Magnetic moments of Li4BaPrCr8 (Ima2)

The starting structure is that of Na2BaSi4 (Ima2), with the Ba on one of its sites replaced by Pr, Si replaced by Cr, and Na replaced by Li.

Method
VASP relaxed the atoms and the lattice in PBE, with PBE PAW potentials (Li_sv, Cr_pv, Ba_sv_GW, Pr_3), a 520 eV cutoff, Gaussian smearing of 0.1 eV and 5×5×5 k-points along the computed cell's own vectors. The spins are collinear and spin–orbit coupling is left out, so no moment has an orbital part. An atom's moment is the part within a sphere round it, so the atoms' moments needn't add up to the cell's.

Computing times, on virtual CPUs of a shared Intel Xeon server
Method | k-points | Work | Runs | Total CPU time
PBE (VASP) | 5×5×5 | 1 cell of 28 atoms, relaxed | 6 | 36 h
A total includes any relaxation, mostly from another method's geometry, and further runs for band edges, spin states, other properties or references, whose cells and meshes can differ.

A machine-learned potential finds that the relaxed structure, once disturbed, distorts and gains about 24 meV per atom or more. The atoms moved far, or the cell changed much in shape, as it relaxed. So its bonds may not be those of the starting structure. The 4f electrons of Pr are frozen in the core, as in Pr³⁺, so no computed moment includes theirs. By Hund's rules the free ion has 3.2 μB, from spin and orbit together, and a crystal's field can lower that. The PBE formation energy is against the pure elements, each relaxed by the same method, and has no fitted corrections. In a test on known compounds, such values lay typically 0.05 eV per atom from measured enthalpies, and over 0.18 in one case of ten.

Structure
The crystal is orthorhombic (Ima2). Its 28-atom cell in fractional coordinates:
a, b, c = 10.484, 10.484, 10.484 Å; α, β, γ = 126.78°, 63.46°, 148.01°
Li 0.3657 0.8657 0.5
Li 0.3657 0.3657 0
Li 0.867 0.0767 0.8685
Li 0.2082 0.5767 0.7097
Li 0.1268 0.4716 0.1553
Li 0.3163 0.9716 0.8447
Li 0.2082 0.9985 0.1315
Li 0.867 0.4985 0.2903
Cr 0.2509 0.4167 0.3341
Cr 0.5326 0.796 0.5234
Cr 0.2726 0.296 0.7634
Cr 0.2726 0.0092 0.4766
Cr 0.3541 0.6433 0.9143
Cr 0.633 0.8342 0.2988
Cr 0.5673 0.9189 0.1484
Cr 0.578 0.0645 0.0135
Cr 0.5355 0.3342 0.7012
Cr 0.7704 0.4189 0.8516
Cr 0.0511 0.5645 0.9865
Cr 0.3541 0.9398 0.2108
Cr 0.729 0.4398 0.0857
Cr 0.5326 0.5092 0.2366
Cr 0.729 0.1433 0.7892
Cr 0.0826 0.9167 0.6659
Ba 0.8631 0.8631 0
Ba 0.8631 0.3631 0.5
Pr 0.0096 0.0475 0.4621
Pr 0.5854 0.5475 0.5379

Spin moments in μB, without the 4f electrons of Pr, in the same order of atoms:
PBE: 0.00 0.00 0.00 0.00 0.00 0.00 0.00 0.00 0.01 0.00 0.00 0.00 0.00 0.00 0.00 0.00 0.00 0.00 0.00 0.00 0.00 0.00 0.00 0.01 0.00 0.00 0.00 0.00

Results
Net spin moment of the 28-atom cell, without the 4f electrons of Pr: PBE gives 0.00 μB
Formation energy: PBE gives 0.739 eV/atom
Volume: PBE gives 17.28 Å³ per atom

In PBE the state given has no atom with a moment of 0.1 μB or more, and no gap or one of under 0.1 eV. Its spins started with sizes of 3 μB on Cr. The crystal was relaxed from a start with parallel spins. No antiparallel start was tried, and one might keep its moments. The relaxation kept the symmetry of the atoms and their starting spins. Any distortions of under 0.02 Å were then averaged out.

As the formation energy is positive, the crystal is unstable against its elements in this method.